Crystal record: Ti2CoAl3 (Pmm2)

The starting structure is that of TiAl2 (Cmmm), with 1/4 of the Al replaced by Co in one ordered arrangement.

The geometry is from PBEsol (our DFT code, 420 eV cutoff) under symmetry constraints. Single-point runs followed with r2SCAN+rVV10 (VASP). Values from the machine-learned potential PET-OMat-S follow a separate relaxation.

Computing times, on virtual CPUs of a shared Intel Xeon (Granite Rapids) server
Method | k-points | One run
PBEsol (our DFT code) | 8×8×3 | 1.9 min on 8 CPUs
r2SCAN+rVV10 (VASP) | 8×8×3 | not given
PET-OMat-S | n/a | under 1 s on 1 CPU
One run is the wall time to compute the 12-atom cell from scratch, at fixed geometry with those k-points, plus any analysis of its bands, orbitals and charges, which differs between methods.

The density of states is a broadened average over interpolated bands, and can be 20% or more from the value at the Fermi level itself. Bulk Ti2CoAl3 was computed with parallel spins. At its relaxed geometry under PBEsol, the lower of two antiparallel starts ends within 15 meV per magnetic atom, so the true order is left open.

Property | Method and value
Formation energy (eV/atom) | PBEsol gives −0.390, PET-OMat-S gives −0.391
Bulk modulus (GPa) | PET-OMat-S gives 120
Density of states within 0.4 eV of E_F (states/eV per atom) | PBEsol gives 0.80, r2SCAN+rVV10 gives 0.63

Local-orbital LDA in the program CP2K has no result, as it failed a test of convergence.

At 0 K, PET-OMat-S finds no imaginary vibration in a supercell of 48 atoms.

The crystal is orthorhombic (Pmm2). Its primitive cell in POSCAR format:
Ti2CoAl3
1.0
3.8373 0 0
0 3.919 0
0 0 11.5164
Al Ti Co
6 4 2
Direct
0.5 0 0.983
0 0.5 0.9841
0.5 0.5 0.1721
0.5 0.5 0.5046
0 0.5 0.6687
0 0.5 0.3433
0.5 0 0.3465
0.5 0 0.6642
0 0 0.828
0 0 0.1561
0.5 0.5 0.8212
0 0 0.5282